Relaxed structures: Pb2GaVO6

Hydrostatic pressure was applied to Pb2GaVO6. The atoms and the lattice relaxed at each pressure.

Pb2GaVO6 (P4/mmm), at 4 GPa, relaxed in PBE (Quantum ESPRESSO):
{"group": "P4/mmm", "cell": {"a": 3.881, "c": 7.826}, "sites": [["Ga", "1c", 0.5, 0.5, 0], ["O", "2e", 0, 0.5, 0.5], ["O", "2f", 0, 0.5, 0], ["O", "2h", 0.5, 0.5, 0.2654], ["Pb", "2g", 0, 0, 0.2333], ["V", "1d", 0.5, 0.5, 0.5]]}

Pb2GaVO6 (P4/mmm), at 8 GPa, relaxed in PBE (Quantum ESPRESSO):
{"group": "P4/mmm", "cell": {"a": 3.856, "c": 7.759}, "sites": [["Ga", "1c", 0.5, 0.5, 0], ["O", "2e", 0, 0.5, 0.5], ["O", "2f", 0, 0.5, 0], ["O", "2h", 0.5, 0.5, 0.2644], ["Pb", "2g", 0, 0, 0.2335], ["V", "1d", 0.5, 0.5, 0.5]]}

Pb2GaVO6 (P4/mmm), at 12 GPa, relaxed in PBE (Quantum ESPRESSO):
{"group": "P4/mmm", "cell": {"a": 3.832, "c": 7.701}, "sites": [["Ga", "1c", 0.5, 0.5, 0], ["O", "2e", 0, 0.5, 0.5], ["O", "2f", 0, 0.5, 0], ["O", "2h", 0.5, 0.5, 0.2636], ["Pb", "2g", 0, 0, 0.2336], ["V", "1d", 0.5, 0.5, 0.5]]}
